Relaxed structures: Mg2TiPd9

One point defect at a time was put into Mg2TiPd9: Pd-on-Mg antisite; Ti-on-Pd antisite (site 1 of 4); Pd vacancy (site 2 of 4). The perfect cell has 48 atoms. Its lattice was held, and the atoms relaxed.

Mg2TiPd9 (P4/mmm), relaxed in r2SCAN:
{"group": "P4/mmm", "cell": {"a": 3.911, "c": 11.812}, "sites": [["Mg", "2g", 0, 0, 0.3336], ["Pd", "1c", 0.5, 0.5, 0], ["Pd", "2e", 0, 0.5, 0.5], ["Pd", "2h", 0.5, 0.5, 0.3295], ["Pd", "4i", 0, 0.5, 0.1608], ["Ti", "1a", 0, 0, 0]]}

Mg2TiPd9 (P4/mmm), relaxed in PBEsol:
{"group": "P4/mmm", "cell": {"a": 3.889, "c": 11.708}, "sites": [["Mg", "2g", 0, 0, 0.3336], ["Pd", "1c", 0.5, 0.5, 0], ["Pd", "2e", 0, 0.5, 0.5], ["Pd", "2h", 0.5, 0.5, 0.3298], ["Pd", "4i", 0, 0.5, 0.161], ["Ti", "1a", 0, 0, 0]]}

Mg2TiPd9 (P4/mmm), relaxed in r2SCAN+D3(BJ):
{"group": "P4/mmm", "cell": {"a": 3.887, "c": 11.724}, "sites": [["Mg", "2g", 0, 0, 0.3337], ["Pd", "1c", 0.5, 0.5, 0], ["Pd", "2e", 0, 0.5, 0.5], ["Pd", "2h", 0.5, 0.5, 0.3299], ["Pd", "4i", 0, 0.5, 0.1614], ["Ti", "1a", 0, 0, 0]]}

A neutral Pd-on-Mg antisite in Mg2TiPd9 (P4/mmm), 48-atom cell, relaxed in r2SCAN:
{"group": "I4mm", "cell": {"a": 7.823, "c": 23.624}, "sites": [["Mg", "2a", 0, 0, 0.3338], ["Mg", "2a", 0, 0, 0.6673], ["Mg", "2a", 0, 0, 0.8337], ["Mg", "4b", 0, 0.5, 0.167], ["Mg", "4b", 0, 0.5, 0.3326], ["Pd", "2a", 0, 0, 0.1665], ["Pd", "8c", 0.2493, 0.2493, 0.1649], ["Pd", "8c", 0.2495, 0.2495, 0.0002], ["Pd", "8c", 0.2498, 0.2498, 0.3351], ["Pd", "8d", 0, 0.2485, 0.2495], ["Pd", "8d", 0, 0.249, 0.0807], ["Pd", "8d", 0, 0.2493, 0.5804], ["Pd", "8d", 0, 0.2494, 0.7502], ["Pd", "8d", 0, 0.2497, 0.42], ["Pd", "8d", 0, 0.2502, 0.9195], ["Ti", "2a", 0, 0, 0.4989], ["Ti", "2a", 0, 0, 0.9978], ["Ti", "4b", 0, 0.5, 0.0001]]}

A neutral Pd-on-Mg antisite in Mg2TiPd9 (P4/mmm), 48-atom cell, relaxed in PBEsol:
{"group": "I4mm", "cell": {"a": 7.778, "c": 23.417}, "sites": [["Mg", "2a", 0, 0, 0.3338], ["Mg", "2a", 0, 0, 0.6671], ["Mg", "2a", 0, 0, 0.8337], ["Mg", "4b", 0, 0.5, 0.1669], ["Mg", "4b", 0, 0.5, 0.3328], ["Pd", "2a", 0, 0, 0.1666], ["Pd", "8c", 0.2486, 0.2486, 0.1651], ["Pd", "8c", 0.2497, 0.2497, 0.0002], ["Pd", "8c", 0.2498, 0.2498, 0.335], ["Pd", "8d", 0, 0.2481, 0.2494], ["Pd", "8d", 0, 0.2485, 0.0809], ["Pd", "8d", 0, 0.2495, 0.5805], ["Pd", "8d", 0, 0.2496, 0.7501], ["Pd", "8d", 0, 0.2497, 0.4198], ["Pd", "8d", 0, 0.2502, 0.9195], ["Ti", "2a", 0, 0, 0.4992], ["Ti", "2a", 0, 0, 0.9982], ["Ti", "4b", 0, 0.5, 0.0001]]}

A neutral Pd-on-Mg antisite in Mg2TiPd9 (P4/mmm), 48-atom cell, relaxed in r2SCAN+D3(BJ):
{"group": "I4mm", "cell": {"a": 7.774, "c": 23.448}, "sites": [["Mg", "2a", 0, 0, 0.3337], ["Mg", "2a", 0, 0, 0.6673], ["Mg", "2a", 0, 0, 0.8337], ["Mg", "4b", 0, 0.5, 0.1671], ["Mg", "4b", 0, 0.5, 0.3327], ["Pd", "2a", 0, 0, 0.1666], ["Pd", "8c", 0.2495, 0.2495, 0.1651], ["Pd", "8c", 0.2496, 0.2496, 0.0002], ["Pd", "8c", 0.2498, 0.2498, 0.335], ["Pd", "8d", 0, 0.2487, 0.2496], ["Pd", "8d", 0, 0.2492, 0.0809], ["Pd", "8d", 0, 0.2493, 0.5807], ["Pd", "8d", 0, 0.2494, 0.7502], ["Pd", "8d", 0, 0.2498, 0.4196], ["Pd", "8d", 0, 0.2502, 0.9192], ["Ti", "2a", 0, 0, 0.4989], ["Ti", "2a", 0, 0, 0.9979], ["Ti", "4b", 0, 0.5, 0.0001]]}

A neutral Ti-on-Pd antisite (site 1 of 4) in Mg2TiPd9 (P4/mmm), 48-atom cell, relaxed in r2SCAN:
{"group": "I4/mmm", "cell": {"a": 7.823, "c": 23.624}, "sites": [["Mg", "16m", 0.248, 0.248, 0.3329], ["Pd", "2a", 0, 0, 0], ["Pd", "4c", 0, 0.5, 0], ["Pd", "4e", 0, 0, 0.1654], ["Pd", "4e", 0, 0, 0.3379], ["Pd", "8g", 0, 0.5, 0.1646], ["Pd", "16n", 0, 0.2474, 0.4242], ["Pd", "16n", 0, 0.2496, 0.25], ["Pd", "16n", 0, 0.2508, 0.0815], ["Ti", "2b", 0, 0, 0.5], ["Ti", "8h", 0.2344, 0.2344, 0]]}

A neutral Ti-on-Pd antisite (site 1 of 4) in Mg2TiPd9 (P4/mmm), 48-atom cell, relaxed in PBEsol:
{"group": "I4/mmm", "cell": {"a": 7.778, "c": 23.417}, "sites": [["Mg", "16m", 0.2479, 0.2479, 0.167], ["Pd", "2b", 0, 0, 0.5], ["Pd", "4c", 0, 0.5, 0], ["Pd", "4e", 0, 0, 0.1627], ["Pd", "4e", 0, 0, 0.3345], ["Pd", "8g", 0, 0.5, 0.1647], ["Pd", "16n", 0, 0.2475, 0.0764], ["Pd", "16n", 0, 0.2498, 0.2502], ["Pd", "16n", 0, 0.2508, 0.4184], ["Ti", "2a", 0, 0, 0], ["Ti", "8h", 0.2356, 0.2356, 0.5]]}

A neutral Ti-on-Pd antisite (site 1 of 4) in Mg2TiPd9 (P4/mmm), 48-atom cell, relaxed in r2SCAN+D3(BJ):
{"group": "I4/mmm", "cell": {"a": 7.774, "c": 23.448}, "sites": [["Mg", "16m", 0.248, 0.248, 0.1671], ["Pd", "2b", 0, 0, 0.5], ["Pd", "4c", 0, 0.5, 0], ["Pd", "4e", 0, 0, 0.1624], ["Pd", "4e", 0, 0, 0.3345], ["Pd", "8g", 0, 0.5, 0.1647], ["Pd", "16n", 0, 0.2475, 0.0763], ["Pd", "16n", 0, 0.2497, 0.2501], ["Pd", "16n", 0, 0.2508, 0.4182], ["Ti", "2a", 0, 0, 0], ["Ti", "8h", 0.2349, 0.2349, 0.5]]}

A neutral Pd vacancy (site 2 of 4) in Mg2TiPd9 (P4/mmm), 48-atom cell, relaxed in r2SCAN:
{"group": "Immm", "cell": {"a": 7.823, "b": 7.823, "c": 23.624}, "sites": [["Mg", "8m", 0.244, 0, 0.0815], ["Mg", "8m", 0.2474, 0, 0.4173], ["Pd", "2b", 0, 0.5, 0.5], ["Pd", "2c", 0, 0, 0.5], ["Pd", "2d", 0, 0.5, 0], ["Pd", "4i", 0, 0, 0.1688], ["Pd", "4i", 0, 0, 0.3311], ["Pd", "4j", 0, 0.5, 0.1704], ["Pd", "4j", 0, 0.5, 0.3307], ["Pd", "8l", 0, 0.2482, 0.25], ["Pd", "8l", 0, 0.2514, 0.0846], ["Pd", "8l", 0, 0.2528, 0.4156], ["Pd", "8n", 0.2443, 0.2467, 0], ["Pd", "16o", 0.2499, 0.2507, 0.3308], ["Ti", "8m", 0.2495, 0.5, 0.25]]}

A neutral Pd vacancy (site 2 of 4) in Mg2TiPd9 (P4/mmm), 48-atom cell, relaxed in PBEsol:
{"group": "Immm", "cell": {"a": 7.778, "b": 7.778, "c": 23.417}, "sites": [["Mg", "8m", 0.2431, 0, 0.0814], ["Mg", "8m", 0.2475, 0, 0.4169], ["Pd", "2b", 0, 0.5, 0.5], ["Pd", "2c", 0, 0, 0.5], ["Pd", "2d", 0, 0.5, 0], ["Pd", "4i", 0, 0, 0.1688], ["Pd", "4i", 0, 0, 0.331], ["Pd", "4j", 0, 0.5, 0.1703], ["Pd", "4j", 0, 0.5, 0.3309], ["Pd", "8l", 0, 0.2486, 0.2501], ["Pd", "8l", 0, 0.2522, 0.0846], ["Pd", "8l", 0, 0.2529, 0.4156], ["Pd", "8n", 0.2452, 0.248, 0], ["Pd", "16o", 0.25, 0.2509, 0.3309], ["Ti", "8m", 0.2494, 0.5, 0.2501]]}

A neutral Pd vacancy (site 2 of 4) in Mg2TiPd9 (P4/mmm), 48-atom cell, relaxed in r2SCAN+D3(BJ):
{"group": "Immm", "cell": {"a": 7.774, "b": 7.774, "c": 23.448}, "sites": [["Mg", "8m", 0.2439, 0, 0.0815], ["Mg", "8m", 0.2479, 0, 0.4174], ["Pd", "2b", 0, 0.5, 0.5], ["Pd", "2c", 0, 0, 0.5], ["Pd", "2d", 0, 0.5, 0], ["Pd", "4i", 0, 0, 0.1687], ["Pd", "4i", 0, 0, 0.3314], ["Pd", "4j", 0, 0.5, 0.1698], ["Pd", "4j", 0, 0.5, 0.3312], ["Pd", "8l", 0, 0.2488, 0.2501], ["Pd", "8l", 0, 0.2501, 0.0843], ["Pd", "8l", 0, 0.2525, 0.4158], ["Pd", "8n", 0.2439, 0.2457, 0], ["Pd", "16o", 0.25, 0.2506, 0.3312], ["Ti", "8m", 0.2494, 0.5, 0.25]]}
